Crystal record: SnV3S5Te3 (P3m1)

This crystal was built from ZrMo3S5Te3 (P3m1; itself made from MoS2 by substitution) by replacing Mo by V, then replacing Zr by Sn.

How was it computed?
VASP relaxed the cell in r2SCAN+D3(BJ), with PBE PAW potentials (S, V_sv, Sn_d, Te), a 500 eV cutoff, Gaussian smearing of 0.1 eV. A copy was also relaxed with rev-vdW-DF2 (VASP).

Computing times, on virtual CPUs of a shared Intel Xeon server
Method | k-points | One run
r2SCAN+D3(BJ) (VASP) | 12×12×2 | not given
r2SCAN+D3(BJ) (GPAW) | 12×12×2 | 18 min on 8 CPUs
rev-vdW-DF2 (VASP) | 12×12×2 | not given
HSE06+D3(BJ) (VASP) | 7×7×1 | not given
PBEsol+DMFT (w2dynamics) | 12×12×2 | not given
One run is the wall time to compute the 12-atom cell from scratch, at fixed geometry with those k-points, plus any analysis of its bands, orbitals and charges, which differs between methods. DMFT's k-points and times are for primitive cells, which can have fewer atoms, and one run covers its bands and all the iterations of its loop.

A machine-learned potential finds that this structure, once disturbed, distorts and gains at least 17 meV per atom. r2SCAN+D3(BJ) tends to overstate a metal's moments. The formation energy's elemental references include the S8 molecule. The density of states is a broadened average over interpolated bands, and can be 20% or more from the value at the Fermi level itself. The spins were started parallel, and another order may lie lower.

Where are the atoms?
The crystal is trigonal (P3m1). Its primitive cell in fractional coordinates:
a, b, c = 3.383, 3.383, 26.082 Å; α, β, γ = 90°, 90°, 120°
S 0.6667 0.3333 0.3098
S 0.3333 0.6667 0.1955
S 0.3333 0.6667 0.0864
S 0.6667 0.3333 0.8035
S 0.3333 0.6667 0.5555
Sn 0.3333 0.6667 0.8649
V 0.6667 0.3333 0.1412
V 0.3333 0.6667 0.3599
V 0.6667 0.3333 0.6062
Te 0.6667 0.3333 0.4318
Te 0.3333 0.6667 0.678
Te 0.6667 0.3333 0.9672

What does the calculation predict?
Property | r2SCAN+D3(BJ) | rev-vdW-DF2
Formation energy (eV/atom) | −0.611 | −0.576
Spin moment per atom (μB) | 0.26 | 0.19
Volume per atom (Å³) | 21.54 | 21.33
Density of states within 0.4 eV of E_F (states/eV per atom) | 0.41 | 0.61

It has no band gap in r2SCAN+D3(BJ), and the states at the Fermi level are mainly V d and Te p. Dynamical mean-field theory (PBEsol+DMFT in w2dynamics; U = 4.9 eV and J = 0.64 eV on V d; a static U of 3 eV on S p and 2 eV on Te p) describes the paramagnet at 600 K. Such results depend on U and J, and some true Mott insulators stay metals. The paramagnet is a metal whose quasiparticles are damped, so its mass enhancement is rough. It has a mass enhancement of 1.6 and no large unscreened d moment.